Relaxed structures: HgZn2SSe2

One point defect at a time was put into HgZn2SSe2: Hg-on-S antisite (next to 3 Hg and 1 Zn); Zn vacancy (site 1 of 4); O interstitial. The perfect cell has 24 atoms. Its lattice was held, and the atoms relaxed.

HgZn2SSe2 (Pm), relaxed in r2SCAN:
{"group": "Pm", "cell": {"a": 7.013, "b": 4.05, "c": 10.023, "beta": 90.04}, "sites": [["Hg", "1a", 0.6581, 0, 0.3306], ["Hg", "1b", 0.1736, 0.5, 0.3292], ["S", "1a", 0.0018, 0, 0.7517], ["S", "1a", 0.3296, 0, 0.4378], ["Se", "1a", 0.6675, 0, 0.0678], ["Se", "1b", 0.1666, 0.5, 0.0671], ["Se", "1b", 0.4987, 0.5, 0.7468], ["Se", "1b", 0.8361, 0.5, 0.4411], ["Zn", "1a", 0.0015, 0, 0.9854], ["Zn", "1a", 0.3236, 0, 0.6698], ["Zn", "1b", 0.4994, 0.5, 0.9896], ["Zn", "1b", 0.8433, 0.5, 0.6831]]}

HgZn2SSe2 (Pm), relaxed in PBEsol:
{"group": "Pm", "cell": {"a": 6.973, "b": 4.027, "c": 9.94, "beta": 90.03}, "sites": [["Hg", "1a", 0.1739, 0, 0.33], ["Hg", "1b", 0.6576, 0.5, 0.3313], ["S", "1b", 0.0019, 0.5, 0.7512], ["S", "1b", 0.3295, 0.5, 0.4367], ["Se", "1a", 0.1666, 0, 0.0675], ["Se", "1a", 0.4988, 0, 0.746], ["Se", "1a", 0.836, 0, 0.4404], ["Se", "1b", 0.6675, 0.5, 0.0681], ["Zn", "1a", 0.4994, 0, 0.9898], ["Zn", "1a", 0.8438, 0, 0.6834], ["Zn", "1b", 0.0016, 0.5, 0.9858], ["Zn", "1b", 0.3233, 0.5, 0.6696]]}

HgZn2SSe2 (Pm), relaxed in r2SCAN+rVV10:
{"group": "Pm", "cell": {"a": 6.974, "b": 4.028, "c": 9.983, "beta": 90.05}, "sites": [["Hg", "1a", 0.6578, 0, 0.3304], ["Hg", "1b", 0.1737, 0.5, 0.3285], ["S", "1a", 0.0017, 0, 0.7518], ["S", "1a", 0.3293, 0, 0.438], ["Se", "1a", 0.6677, 0, 0.0679], ["Se", "1b", 0.1667, 0.5, 0.067], ["Se", "1b", 0.4988, 0.5, 0.7467], ["Se", "1b", 0.8362, 0.5, 0.4414], ["Zn", "1a", 0.0015, 0, 0.9855], ["Zn", "1a", 0.3234, 0, 0.6699], ["Zn", "1b", 0.4997, 0.5, 0.9895], ["Zn", "1b", 0.8435, 0.5, 0.6834]]}

A neutral Hg-on-S antisite (next to 3 Hg and 1 Zn) in HgZn2SSe2 (Pm), 24-atom cell, relaxed in r2SCAN:
24
Lattice="0 -8.1001 0 7.013 -4.0501 0.0022 0.0031 4.0501 10.0229" pbc="T T T"
Se 5.759 -10.124 0.559
Se 5.759 -6.076 0.559
Se 2.273 -4.05 0.685
Se 2.292 -8.1 0.757
Hg 5.583 -5.826 3.131
Hg 5.583 -2.274 3.131
Hg 1.918 -4.05 3.375
Hg 3.259 -8.1 3.522
Se 1.076 -6.339 4.265
Se 1.076 -1.761 4.265
S 4.388 -4.05 4.409
Hg 5.918 -8.1 4.811
Zn 4.727 -4.05 6.72
Zn 1.038 -1.998 6.698
Zn 1.038 1.998 6.698
Zn 4.775 0 7.141
Se 3.461 -6.08 7.44
Se 3.461 -2.02 7.44
S 6.957 -4.05 7.496
S 0.095 -4.05 7.626
Zn 6.996 -4.05 9.85
Zn 3.362 -6.028 9.891
Zn 3.362 -2.072 9.891
Zn 0.043 -4.05 9.962

A neutral Hg-on-S antisite (next to 3 Hg and 1 Zn) in HgZn2SSe2 (Pm), 24-atom cell, relaxed in PBEsol:
24
Lattice="0 -8.0542 0 6.9727 -4.0271 0.0017 0.0024 4.0271 9.9396" pbc="T T T"
Se 5.719 -10.072 0.558
Se 5.719 -6.037 0.558
Se 2.248 -4.027 0.69
Se 2.283 -8.054 0.8
Hg 5.546 -5.813 3.123
Hg 5.546 -2.242 3.123
Hg 1.916 -4.027 3.363
Hg 3.284 -8.054 3.557
Se 1.096 -6.341 4.204
Se 1.096 -1.714 4.204
S 4.352 -4.027 4.357
Hg 5.992 -8.054 4.746
Zn 1.017 -1.978 6.626
Zn 1.017 1.978 6.626
Zn 4.691 -4.027 6.655
Zn 4.712 0 7.047
Se 3.422 -6.038 7.374
S 6.904 -4.027 7.429
Se 3.422 -2.016 7.374
S 0.066 -4.027 7.53
Zn 3.337 -5.996 9.819
Zn 6.942 -4.027 9.772
Zn 3.337 -2.059 9.819
Zn 0.043 -4.027 9.881

A neutral Hg-on-S antisite (next to 3 Hg and 1 Zn) in HgZn2SSe2 (Pm), 24-atom cell, relaxed in r2SCAN+rVV10:
24
Lattice="0 -8.0554 0 6.9738 -4.0277 0.0029 0.0042 4.0277 9.9835" pbc="T T T"
Zn 0.09 -8.055 -0.001
Se 5.788 -10.065 0.576
Se 5.788 -6.046 0.576
Se 2.361 -8.055 0.728
Se 2.327 -4.028 0.71
Hg 5.013 -6.095 3.072
Hg 5.013 -1.96 3.072
Hg 2.006 -4.028 3.449
Hg 2.991 -8.055 3.574
Se 0.974 -6.285 4.233
Se 0.974 -1.77 4.233
S 4.474 -4.028 4.372
Hg 6.075 -8.055 4.801
Zn 4.774 -4.028 6.68
Zn 1.108 -1.968 6.656
Zn 1.108 1.968 6.656
Zn 4.836 0 7.11
Se 3.512 -6.052 7.378
Se 3.512 -2.004 7.378
S 0.014 0 7.479
S 0.167 -4.028 7.62
Zn 3.421 -6.017 9.823
Zn 3.421 -2.038 9.823
Zn 0.042 0 9.828

A neutral Zn vacancy (site 1 of 4) in HgZn2SSe2 (Pm), 24-atom cell, relaxed in r2SCAN:
23
Lattice="0 -8.1001 0 7.013 -4.0501 0.0022 0.0031 4.0501 10.0229" pbc="T T T"
Se 5.892 -10.193 0.648
Se 2.284 -8.1 0.642
Se 5.892 -6.007 0.648
Se 2.339 -4.05 0.696
Hg 5.785 -10.097 3.201
Hg 2.431 -8.1 3.186
Hg 5.785 -6.103 3.201
Hg 2.396 -4.05 3.331
S 4.689 -8.1 4.385
Se 1.148 -6.11 4.423
S 4.725 -4.05 4.391
Se 1.148 -1.99 4.423
Zn 4.742 -4.05 6.745
Zn 4.791 -8.1 6.754
Zn 1.056 -2.078 6.901
Zn 1.056 2.078 6.901
S 6.983 -8.1 7.515
Se 3.504 -6.081 7.504
Se 3.504 -2.02 7.504
S 7 -4.05 7.559
Zn 6.945 -4.05 9.937
Zn 3.561 -6.03 9.976
Zn 3.561 -2.07 9.976

A neutral Zn vacancy (site 1 of 4) in HgZn2SSe2 (Pm), 24-atom cell, relaxed in PBEsol:
23
Lattice="0 -8.0542 0 6.9727 -4.0271 0.0017 0.0024 4.0271 9.9396" pbc="T T T"
Se 5.876 -10.165 0.631
Se 2.241 -8.054 0.632
Se 5.876 -5.943 0.631
Se 2.326 -4.027 0.685
Hg 5.753 -10.043 3.176
Hg 2.42 -8.054 3.17
Hg 5.753 -6.065 3.176
Hg 2.385 -4.027 3.299
S 4.669 -8.054 4.333
S 4.698 -4.027 4.34
Se 1.142 -6.073 4.381
Se 1.142 -1.981 4.381
Zn 4.763 -8.054 6.69
Zn 4.714 -4.027 6.685
Zn 1.044 -2.067 6.847
Zn 1.044 2.067 6.847
Se 3.481 -6.047 7.438
Se 3.481 -2.007 7.438
S 6.937 -8.054 7.482
S 6.957 -4.027 7.494
Zn 3.547 -5.984 9.907
Zn 6.891 -4.027 9.867
Zn 3.547 -2.07 9.907

A neutral Zn vacancy (site 1 of 4) in HgZn2SSe2 (Pm), 24-atom cell, relaxed in r2SCAN+rVV10:
23
Lattice="0 -8.0554 0 6.9738 -4.0277 0.0029 0.0042 4.0277 9.9835" pbc="T T T"
Se 5.874 -10.163 0.629
Se 2.25 -8.055 0.63
Se 5.874 -5.948 0.629
Se 2.323 -4.028 0.698
Hg 5.756 -10.039 3.171
Hg 2.419 -8.055 3.165
Hg 5.756 -6.072 3.171
Hg 2.386 -4.028 3.322
S 4.666 -8.055 4.366
Se 1.139 -6.078 4.413
S 4.706 -4.028 4.373
Se 1.139 -1.977 4.413
Zn 4.766 -8.055 6.728
Zn 4.717 -4.028 6.719
Zn 1.047 -2.067 6.883
Zn 1.047 2.067 6.883
S 6.942 -8.055 7.517
Se 3.483 -6.048 7.474
S 6.961 -4.028 7.534
Se 3.483 -2.008 7.474
Zn 3.544 -5.997 9.94
Zn 6.899 -4.028 9.907
Zn 3.544 -2.059 9.94

A neutral O interstitial in HgZn2SSe2 (Pm), 24-atom cell, relaxed in r2SCAN:
25
Lattice="0 -8.1001 0 7.013 -4.0501 0.0022 0.0031 4.0501 10.0229" pbc="T T T"
Zn 0.051 -4.063 0.003
Se 5.772 -6.058 0.545
Se 5.863 -10.146 0.722
Se 2.388 -8.054 0.736
Se 2.364 -4.053 0.796
Hg 5.278 -5.655 3.006
Hg 6.073 -10.2 3.309
Hg 3.036 -0.436 3.53
Hg 2.141 -4.307 3.619
Se 1.03 -1.971 3.638
S 5.196 -7.934 4.393
S 4.585 -3.873 4.494
Se 1.312 -6.506 4.561
O 0.411 -1.612 5.228
Zn 4.874 -8.037 6.726
Zn 4.837 -4.07 6.814
Zn 1.106 -1.958 6.959
Zn 1.146 2.019 6.955
Se 3.538 -1.965 7.361
Se 3.591 -6.078 7.546
S 0.084 -4.045 7.585
S 0.007 0.059 7.71
Zn 3.416 -1.995 9.794
Zn 0.083 -4.047 9.926
Zn 3.486 -6.055 9.986

A neutral O interstitial in HgZn2SSe2 (Pm), 24-atom cell, relaxed in PBEsol:
25
Lattice="0 -8.0542 0 6.9727 -4.0271 0.0017 0.0024 4.0271 9.9396" pbc="T T T"
Zn 0.051 -4.038 0.014
Se 5.743 -6.022 0.545
Se 5.837 -10.088 0.731
Se 2.386 -8.009 0.701
Se 2.354 -4.028 0.808
Hg 5.286 -5.665 3.016
Hg 5.973 -10.131 3.318
Hg 2.972 -8.377 3.382
Hg 2.146 -4.294 3.582
Se 1.031 -1.967 3.61
S 5.136 -7.903 4.355
Se 1.279 -6.478 4.511
S 4.551 -3.87 4.458
O 0.412 -1.557 5.2
Zn 4.842 -8.003 6.672
Zn 4.824 -4.058 6.765
Zn 1.111 -1.958 6.911
Zn 1.141 2 6.898
Se 3.53 -1.968 7.297
Se 3.57 -6.052 7.478
S 0.086 -4.028 7.519
S 0.018 0.052 7.652
Zn 3.412 -1.964 9.712
Zn 0.067 -4.023 9.847
Zn 3.489 -6.036 9.903

A neutral O interstitial in HgZn2SSe2 (Pm), 24-atom cell, relaxed in r2SCAN+rVV10:
25
Lattice="0 -8.0554 0 6.9738 -4.0277 0.0029 0.0042 4.0277 9.9835" pbc="T T T"
Zn 0.037 -4.019 0.009
Se 5.726 -6.007 0.555
Se 5.824 -10.079 0.718
Se 2.37 -7.987 0.77
Se 2.345 -4.018 0.785
Hg 5.173 -5.675 3.022
Hg 6.107 -2.218 3.277
Hg 2.049 -4.284 3.563
Se 1.017 -1.922 3.591
Hg 3.108 -0.541 3.589
S 5.253 -7.923 4.381
Se 1.365 -6.503 4.55
S 4.514 -3.846 4.472
O 0.388 -1.567 5.18
Zn 4.86 -7.971 6.703
Zn 4.803 -4.028 6.779
Zn 1.088 -1.925 6.911
Zn 1.141 2.021 6.925
Se 3.511 -1.931 7.317
Se 3.575 -6.029 7.523
S 0.097 -4.007 7.556
S 6.973 -3.953 7.681
Zn 3.387 -1.983 9.744
Zn 0.09 -4.014 9.893
Zn 3.453 -5.991 9.958
